Relaxed structures: LaY

Films of LaY with (10-10) faces were cut to different thicknesses. Each has the bulk's composition, and bare surfaces. Indices refer to the conventional cell of the ordered crystal (R-3m). On the cubic axes of the simpler crystal in which Y and La aren't told apart, (10-10) is of the type {211}. The in-plane lattice was held at the bulk's, and all atoms relaxed.

The (10-10) surface of LaY (R-3m), 4.2 Å film, relaxed in PBE (VASP):
8
Lattice="3.6785 0 0 0 17.6651 0 0 0 16.187" pbc="T T F"
La 1.839 14.841 6.647
Y 1.839 5.941 6.715
La 0 2.938 7.291
Y 0 11.787 7.31
La 1.839 8.839 8.896
Y 1.839 17.655 8.877
Y 0 5.836 9.472
La 0 14.601 9.54

The (10-10) surface of LaY (R-3m), 5.3 Å film, relaxed in PBE (VASP):
10
Lattice="3.6785 0 0 0 17.6651 0 0 0 17.2493" pbc="T T F"
Y 1.839 5.952 6.799
La 1.839 14.817 6.777
La 0 3.017 7.431
Y 0 11.927 7.642
Y 1.839 0 8.625
La 1.839 8.833 8.625
Y 0 5.738 9.608
La 0 14.648 9.818
La 1.839 2.849 10.472
Y 1.839 11.714 10.451

The (10-10) surface of LaY (R-3m), 6.4 Å film, relaxed in PBE (VASP):
12
Lattice="3.6785 0 0 0 17.6651 0 0 0 18.3116" pbc="T T F"
Y 1.839 5.585 6.272
La 1.839 15.183 6.99
La 0 2.683 7.558
Y 0 12.082 7.765
La 1.839 8.826 8.279
Y 0 5.829 9.044
Y 1.839 0.06 9.268
La 0 14.727 10.032
Y 1.839 11.472 10.547
La 1.839 3.206 10.754
La 0 8.37 11.322
Y 0 0.303 12.04

The (10-10) surface of LaY (R-3m), 7.4 Å film, relaxed in PBE (VASP):
14
Lattice="3.6785 0 0 0 17.6651 0 0 0 19.3739" pbc="T T F"
Y 1.839 5.644 6.772
La 1.839 15.221 6.752
Y 0 12.122 7.208
La 0 2.773 7.764
La 1.839 8.831 8.399
Y 1.839 17.649 9.268
Y 0 5.888 9.687
La 0 14.721 9.687
Y 1.839 11.793 10.106
La 1.839 2.946 10.975
La 0 9.004 11.61
Y 0 17.32 12.166
Y 1.839 6.133 12.602
La 1.839 14.221 12.621
